Relaxed structures: Mg4GeSe5

Biaxial strain was applied to Mg4GeSe5 in the (001) plane. Positive strain is tensile. Indices refer to the conventional cell of the ordered crystal (I4/m). The atoms and the rest of the lattice relaxed, so that the only stress is the imposed one.

Mg4GeSe5 (I4/m), relaxed in r2SCAN (our DFT code):
{"group": "I4/m", "cell": {"a": 8.722, "c": 5.508}, "sites": [["Ge", "2a", 0, 0, 0], ["Mg", "8h", 0.1034, 0.3, 0.5], ["Se", "2b", 0, 0, 0.5], ["Se", "8h", 0.1024, 0.305, 0]]}

Mg4GeSe5 (I4/m), relaxed in TPSS (VASP):
{"group": "I4/m", "cell": {"a": 8.738, "c": 5.525}, "sites": [["Ge", "2a", 0, 0, 0], ["Mg", "8h", 0.1036, 0.2999, 0.5], ["Se", "2b", 0, 0, 0.5], ["Se", "8h", 0.1024, 0.3056, 0]]}

Mg4GeSe5 (I4/m), +0.5% biaxial strain in the (001) plane, relaxed in r2SCAN (our DFT code):
{"group": "I4/m", "cell": {"a": 8.766, "c": 5.495}, "sites": [["Ge", "2a", 0, 0, 0], ["Mg", "8h", 0.1033, 0.3, 0.5], ["Se", "2b", 0, 0, 0.5], ["Se", "8h", 0.1024, 0.3049, 0]]}

Mg4GeSe5 (I4/m), +0.5% biaxial strain in the (001) plane, relaxed in PBEsol (our DFT code):
{"group": "I4/m", "cell": {"a": 8.715, "c": 5.466}, "sites": [["Ge", "2a", 0, 0, 0], ["Mg", "8h", 0.103, 0.2998, 0.5], ["Se", "2b", 0, 0, 0.5], ["Se", "8h", 0.1015, 0.304, 0]]}

Mg4GeSe5 (I4/m), +0.5% biaxial strain in the (001) plane, relaxed in LDA (VASP):
{"group": "I4/m", "cell": {"a": 8.638, "c": 5.421}, "sites": [["Ge", "2a", 0, 0, 0], ["Mg", "8h", 0.1032, 0.2998, 0.5], ["Se", "2b", 0, 0, 0.5], ["Se", "8h", 0.1018, 0.3046, 0]]}

Mg4GeSe5 (I4/m), +0.5% biaxial strain in the (001) plane, relaxed in TPSS (VASP):
{"group": "I4/m", "cell": {"a": 8.782, "c": 5.512}, "sites": [["Ge", "2a", 0, 0, 0], ["Mg", "8h", 0.1035, 0.2998, 0.5], ["Se", "2b", 0, 0, 0.5], ["Se", "8h", 0.1024, 0.3055, 0]]}

Mg4GeSe5 (I4/m), +1% biaxial strain in the (001) plane, relaxed in r2SCAN (our DFT code):
{"group": "I4/m", "cell": {"a": 8.81, "c": 5.482}, "sites": [["Ge", "2a", 0, 0, 0], ["Mg", "8h", 0.1032, 0.2999, 0.5], ["Se", "2b", 0, 0, 0.5], ["Se", "8h", 0.1023, 0.3048, 0]]}

Mg4GeSe5 (I4/m), +1% biaxial strain in the (001) plane, relaxed in PBEsol (our DFT code):
{"group": "I4/m", "cell": {"a": 8.759, "c": 5.454}, "sites": [["Ge", "2a", 0, 0, 0], ["Mg", "8h", 0.1029, 0.2997, 0.5], ["Se", "2b", 0, 0, 0.5], ["Se", "8h", 0.1015, 0.3038, 0]]}

Mg4GeSe5 (I4/m), +1% biaxial strain in the (001) plane, relaxed in LDA (VASP):
{"group": "I4/m", "cell": {"a": 8.681, "c": 5.409}, "sites": [["Ge", "2a", 0, 0, 0], ["Mg", "8h", 0.1031, 0.2998, 0.5], ["Se", "2b", 0, 0, 0.5], ["Se", "8h", 0.1017, 0.3044, 0]]}

Mg4GeSe5 (I4/m), +1% biaxial strain in the (001) plane, relaxed in TPSS (VASP):
{"group": "I4/m", "cell": {"a": 8.825, "c": 5.5}, "sites": [["Ge", "2a", 0, 0, 0], ["Mg", "8h", 0.1034, 0.2998, 0.5], ["Se", "2b", 0, 0, 0.5], ["Se", "8h", 0.1024, 0.3054, 0]]}

Mg4GeSe5 (I4/m), +1.5% biaxial strain in the (001) plane, relaxed in r2SCAN (our DFT code):
{"group": "I4/m", "cell": {"a": 8.853, "c": 5.469}, "sites": [["Ge", "2a", 0, 0, 0], ["Mg", "8h", 0.1031, 0.2999, 0.5], ["Se", "2b", 0, 0, 0.5], ["Se", "8h", 0.1023, 0.3046, 0]]}

Mg4GeSe5 (I4/m), +1.5% biaxial strain in the (001) plane, relaxed in PBEsol (our DFT code):
{"group": "I4/m", "cell": {"a": 8.802, "c": 5.443}, "sites": [["Ge", "2a", 0, 0, 0], ["Mg", "8h", 0.1028, 0.2997, 0.5], ["Se", "2b", 0, 0, 0.5], ["Se", "8h", 0.1014, 0.3036, 0]]}

Mg4GeSe5 (I4/m), +1.5% biaxial strain in the (001) plane, relaxed in LDA (VASP):
{"group": "I4/m", "cell": {"a": 8.724, "c": 5.398}, "sites": [["Ge", "2a", 0, 0, 0], ["Mg", "8h", 0.103, 0.2997, 0.5], ["Se", "2b", 0, 0, 0.5], ["Se", "8h", 0.1016, 0.3042, 0]]}

Mg4GeSe5 (I4/m), +1.5% biaxial strain in the (001) plane, relaxed in TPSS (VASP):
{"group": "I4/m", "cell": {"a": 8.869, "c": 5.489}, "sites": [["Ge", "2a", 0, 0, 0], ["Mg", "8h", 0.1033, 0.2997, 0.5], ["Se", "2b", 0, 0, 0.5], ["Se", "8h", 0.1024, 0.3052, 0]]}

Mg4GeSe5 (I4/m), +1.5% biaxial strain in the (001) plane, other dimensions held, relaxed in r2SCAN (our DFT code):
{"group": "I4/m", "cell": {"a": 8.853, "c": 5.508}, "sites": [["Ge", "2a", 0, 0, 0], ["Mg", "8h", 0.1032, 0.3, 0.5], ["Se", "2b", 0, 0, 0.5], ["Se", "8h", 0.1025, 0.3048, 0]]}

Mg4GeSe5 (I4/m), +1.5% biaxial strain in the (001) plane, other dimensions held, relaxed in PBEsol (our DFT code):
{"group": "I4/m", "cell": {"a": 8.802, "c": 5.478}, "sites": [["Ge", "2a", 0, 0, 0], ["Mg", "8h", 0.1028, 0.2998, 0.5], ["Se", "2b", 0, 0, 0.5], ["Se", "8h", 0.1015, 0.3037, 0]]}

Mg4GeSe5 (I4/m), +1.5% biaxial strain in the (001) plane, other dimensions held, relaxed in LDA (VASP):
{"group": "I4/m", "cell": {"a": 8.724, "c": 5.433}, "sites": [["Ge", "2a", 0, 0, 0], ["Mg", "8h", 0.103, 0.2998, 0.5], ["Se", "2b", 0, 0, 0.5], ["Se", "8h", 0.1018, 0.3043, 0]]}

Mg4GeSe5 (I4/m), +1.5% biaxial strain in the (001) plane, other dimensions held, relaxed in TPSS (VASP):
{"group": "I4/m", "cell": {"a": 8.869, "c": 5.525}, "sites": [["Ge", "2a", 0, 0, 0], ["Mg", "8h", 0.1034, 0.2998, 0.5], ["Se", "2b", 0, 0, 0.5], ["Se", "8h", 0.1025, 0.3054, 0]]}
